Relaxed structures: Rb2AgCrCl6

One point defect at a time was put into Rb2AgCrCl6: Ag-on-Cr antisite; Ag vacancy; Rb-on-Ag antisite. The perfect cell has 40 atoms. Its lattice was held, and the atoms relaxed.

Rb2AgCrCl6 (Fm-3m), spin-polarized, relaxed in r2SCAN:
{"group": "Fm-3m", "cell": {"a": 10.096}, "sites": [["Ag", "4a", 0, 0, 0], ["Cl", "24e", 0, 0, 0.2657], ["Cr", "4b", 0, 0, 0.5], ["Rb", "8c", 0.25, 0.25, 0.25]]}

Rb2AgCrCl6 (Fm-3m), spin-polarized, relaxed in PBEsol:
{"group": "Fm-3m", "cell": {"a": 9.952}, "sites": [["Ag", "4a", 0, 0, 0], ["Cl", "24e", 0, 0, 0.2648], ["Cr", "4b", 0, 0, 0.5], ["Rb", "8c", 0.25, 0.25, 0.25]]}

Rb2AgCrCl6 (Fm-3m), spin-polarized, relaxed in r2SCAN+rVV10:
{"group": "Fm-3m", "cell": {"a": 10.014}, "sites": [["Ag", "4a", 0, 0, 0], ["Cl", "24e", 0, 0, 0.2647], ["Cr", "4b", 0, 0, 0.5], ["Rb", "8c", 0.25, 0.25, 0.25]]}

A neutral Ag-on-Cr antisite in Rb2AgCrCl6 (Fm-3m), 40-atom cell, spin-polarized, relaxed in r2SCAN:
{"group": "Pm-3m", "cell": {"a": 10.096}, "sites": [["Ag", "1a", 0, 0, 0], ["Ag", "1b", 0.5, 0.5, 0.5], ["Ag", "3c", 0, 0.5, 0.5], ["Cl", "6e", 0, 0, 0.2657], ["Cl", "6f", 0.2466, 0.5, 0.5], ["Cl", "12h", 0, 0.2336, 0.5], ["Cr", "3d", 0, 0, 0.5], ["Rb", "8g", 0.2509, 0.2509, 0.2509]]}

A neutral Ag-on-Cr antisite in Rb2AgCrCl6 (Fm-3m), 40-atom cell, spin-polarized, relaxed in PBEsol:
{"group": "Pm-3m", "cell": {"a": 9.952}, "sites": [["Ag", "1a", 0, 0, 0], ["Ag", "1b", 0.5, 0.5, 0.5], ["Ag", "3c", 0, 0.5, 0.5], ["Cl", "6e", 0, 0, 0.265], ["Cl", "6f", 0.2459, 0.5, 0.5], ["Cl", "12h", 0, 0.2337, 0.5], ["Cr", "3d", 0, 0, 0.5], ["Rb", "8g", 0.252, 0.252, 0.252]]}

A neutral Ag-on-Cr antisite in Rb2AgCrCl6 (Fm-3m), 40-atom cell, spin-polarized, relaxed in r2SCAN+rVV10:
{"group": "Pm-3m", "cell": {"a": 10.014}, "sites": [["Ag", "1a", 0, 0, 0], ["Ag", "1b", 0.5, 0.5, 0.5], ["Ag", "3c", 0, 0.5, 0.5], ["Cl", "6e", 0, 0, 0.2648], ["Cl", "6f", 0.247, 0.5, 0.5], ["Cl", "12h", 0, 0.2346, 0.5], ["Cr", "3d", 0, 0, 0.5], ["Rb", "8g", 0.251, 0.251, 0.251]]}

A neutral Ag vacancy in Rb2AgCrCl6 (Fm-3m), 40-atom cell, spin-polarized, relaxed in r2SCAN:
{"group": "C2/m", "cell": {"a": 14.277, "b": 14.277, "c": 10.096, "beta": 90.0}, "sites": [["Ag", "2d", 0, 0.5, 0.5], ["Ag", "4e", 0.25, 0.25, 0], ["Cl", "4i", 0.0006, 0, 0.2294], ["Cl", "4i", 0.0203, 0.5, 0.233], ["Cl", "8j", 0.1168, 0.3828, 0.9793], ["Cl", "8j", 0.1181, 0.1181, 0.9992], ["Cl", "8j", 0.1324, 0.3685, 0.5159], ["Cl", "8j", 0.1348, 0.1358, 0.5002], ["Cl", "8j", 0.242, 0.2577, 0.2649], ["Cr", "2a", 0, 0, 0], ["Cr", "2b", 0, 0.5, 0], ["Cr", "4f", 0.25, 0.25, 0.5], ["Rb", "4i", 0.2419, 0, 0.7436], ["Rb", "4i", 0.2425, 0, 0.254], ["Rb", "8j", 0.0001, 0.2457, 0.7456]]}

A neutral Ag vacancy in Rb2AgCrCl6 (Fm-3m), 40-atom cell, spin-polarized, relaxed in PBEsol:
{"group": "C2/m", "cell": {"a": 14.074, "b": 14.074, "c": 9.952, "beta": 90.0}, "sites": [["Ag", "2d", 0, 0.5, 0.5], ["Ag", "4e", 0.25, 0.25, 0], ["Cl", "4i", 0.0011, 0, 0.2299], ["Cl", "4i", 0.0243, 0.5, 0.2327], ["Cl", "8j", 0.1163, 0.3827, 0.975], ["Cl", "8j", 0.1176, 0.1178, 0.9987], ["Cl", "8j", 0.1334, 0.3683, 0.52], ["Cl", "8j", 0.1342, 0.1359, 0.5], ["Cl", "8j", 0.24, 0.2599, 0.2652], ["Cr", "2a", 0, 0, 0], ["Cr", "2b", 0, 0.5, 0], ["Cr", "4f", 0.25, 0.25, 0.5], ["Rb", "4i", 0.2396, 0, 0.7414], ["Rb", "4i", 0.2409, 0, 0.2539], ["Rb", "8j", 0.0002, 0.245, 0.7449]]}

A neutral Ag vacancy in Rb2AgCrCl6 (Fm-3m), 40-atom cell, spin-polarized, relaxed in r2SCAN+rVV10:
{"group": "C2/m", "cell": {"a": 14.162, "b": 14.162, "c": 10.014, "beta": 90.0}, "sites": [["Ag", "2d", 0, 0.5, 0.5], ["Ag", "4e", 0.25, 0.25, 0], ["Cl", "4i", 0.0007, 0, 0.2315], ["Cl", "4i", 0.0228, 0.5, 0.2337], ["Cl", "8j", 0.117, 0.3824, 0.9766], ["Cl", "8j", 0.1186, 0.1187, 0.9991], ["Cl", "8j", 0.132, 0.3691, 0.5177], ["Cl", "8j", 0.1337, 0.1349, 0.5001], ["Cl", "8j", 0.2411, 0.2586, 0.2636], ["Cr", "2a", 0, 0, 0], ["Cr", "2b", 0, 0.5, 0], ["Cr", "4f", 0.25, 0.25, 0.5], ["Rb", "4i", 0.2407, 0, 0.7431], ["Rb", "4i", 0.2417, 0, 0.2542], ["Rb", "8j", 0.0001, 0.2452, 0.7452]]}

A neutral Rb-on-Ag antisite in Rb2AgCrCl6 (Fm-3m), 40-atom cell, spin-polarized, relaxed in r2SCAN:
40
Lattice="0 0 -10.0956 0 -10.0956 0 -10.0956 0 0" pbc="T T T"
Cl -5.369 -7.727 -10.06
Cl -9.627 -7.25 -9.726
Cl -7.255 -0.343 -9.606
Cl -4.595 -10.077 -7.753
Cl -0.058 -4.704 -7.735
Rb -2.512 -7.569 -7.588
Rb -2.664 -2.712 -7.579
Rb -7.37 -7.583 -7.444
Cl -5.074 -5.087 -7.413
Rb -7.58 -2.656 -7.381
Cl -0.35 -0.49 -7.256
Cl -0.006 -7.747 -5.507
Cl -7.731 -0.049 -5.373
Ag -5.05 -10.093 -5.051
Cr -0.002 -10.093 -5.051
Cr -5.05 -5.046 -5.051
Cl -2.688 -5.013 -5.082
Ag -0.002 -5.046 -5.051
Cl -5.09 -2.683 -5.085
Cl -5.011 -7.408 -5.018
Cl -7.413 -5.078 -5.02
Cl -2.369 -10.043 -4.73
Cl 0.001 -2.345 -4.595
Cl -9.75 -9.601 -2.847
Rb -2.52 -7.436 -2.722
Cl -5.027 -5.005 -2.689
Rb -2.731 -2.508 -2.659
Rb -7.437 -7.38 -2.524
Rb -7.589 -2.522 -2.515
Cl -10.042 -5.387 -2.368
Cl -5.505 -0.014 -2.35
Cl -2.846 -9.749 -0.497
Cl -0.474 -2.841 -0.377
Cr -5.05 -10.093 -0.004
Rb -0.002 -10.093 -0.004
Cl -2.352 -5.484 -0.003
Ag -5.05 -5.046 -0.004
Cr -0.002 -5.046 -0.004
Cl -7.749 -4.608 -0.005
Cl -4.731 -2.365 -0.043

A neutral Rb-on-Ag antisite in Rb2AgCrCl6 (Fm-3m), 40-atom cell, spin-polarized, relaxed in PBEsol:
40
Lattice="0 0 -9.9521 0 -9.9521 0 -9.9521 0 0" pbc="T T T"
Cl -5.295 -7.608 -9.914
Cl -7.635 -4.519 -9.95
Cl -9.462 -7.145 -9.578
Cl -7.149 -0.34 -9.434
Cl -4.502 -9.929 -7.64
Cl -0.072 -4.632 -7.617
Rb -2.473 -7.452 -7.477
Rb -2.64 -2.682 -7.477
Rb -7.245 -7.492 -7.327
Cl -5.005 -5.025 -7.317
Rb -7.486 -2.632 -7.262
Cl -0.347 -0.511 -7.151
Cl -9.95 -7.632 -5.452
Cl -7.612 -0.059 -5.295
Ag -4.978 -9.95 -4.98
Cr -0.002 -9.95 -4.98
Cr -4.978 -4.974 -4.98
Ag -0.002 -4.974 -4.98
Cl -2.64 -4.931 -5.013
Cl -5.027 -2.636 -5.023
Cl -4.93 -7.312 -4.937
Cl -7.317 -5.017 -4.946
Cl -2.345 -9.889 -4.664
Cl -0.007 -2.316 -4.507
Cl -9.61 -9.437 -2.808
Rb -2.471 -7.315 -2.698
Cl -4.952 -4.923 -2.642
Rb -2.712 -2.456 -2.632
Rb -7.317 -7.266 -2.482
Rb -7.484 -2.496 -2.482
Cl -9.885 -5.315 -2.342
Cl -5.455 -0.019 -2.32
Cl -2.808 -9.608 -0.525
Cl -0.495 -2.803 -0.381
Cr -4.978 -9.95 -0.004
Rb -0.002 -9.95 -0.004
Cl -2.322 -5.429 -0.01
Ag -4.978 -4.974 -0.004
Cr -0.002 -4.974 -0.004
Cl -4.662 -2.34 -0.045

A neutral Rb-on-Ag antisite in Rb2AgCrCl6 (Fm-3m), 40-atom cell, spin-polarized, relaxed in r2SCAN+rVV10:
40
Lattice="0 0 -10.0144 0 -10.0144 0 -10.0144 0 0" pbc="T T T"
Cl -5.329 -7.656 -9.976
Cl -9.533 -7.199 -9.64
Cl -7.204 -0.346 -9.512
Cl -4.547 -9.999 -7.682
Cl -0.062 -4.663 -7.664
Rb -2.488 -7.51 -7.529
Rb -2.649 -2.697 -7.518
Rb -7.302 -7.523 -7.378
Cl -5.035 -5.05 -7.363
Rb -7.52 -2.641 -7.314
Cl -0.354 -0.502 -7.205
Cl -0.001 -7.676 -5.474
Cl -7.661 -0.052 -5.332
Ag -5.01 -10.012 -5.011
Cr -0.002 -10.012 -5.011
Cl -4.966 -7.358 -4.975
Cl -7.363 -5.04 -4.976
Cr -5.01 -5.005 -5.011
Cl -2.657 -4.97 -5.045
Ag -0.002 -5.005 -5.011
Cl -5.053 -2.652 -5.046
Cl -2.359 -9.958 -4.689
Cl -0.004 -2.334 -4.547
Cl -9.665 -9.508 -2.817
Rb -2.499 -7.369 -2.707
Cl -4.984 -4.96 -2.658
Rb -2.717 -2.487 -2.643
Rb -7.37 -7.314 -2.503
Rb -7.531 -2.5 -2.492
Cl -9.957 -5.347 -2.357
Cl -5.472 -0.011 -2.34
Cl -2.816 -9.664 -0.51
Cl -0.486 -2.811 -0.381
Cr -5.01 -10.012 -0.004
Rb -0.002 -10.012 -0.004
Cl -2.341 -5.451 -0.007
Ag -5.01 -5.005 -0.004
Cr -0.002 -5.005 -0.004
Cl -7.678 -4.559 0
Cl -4.69 -2.354 -0.046
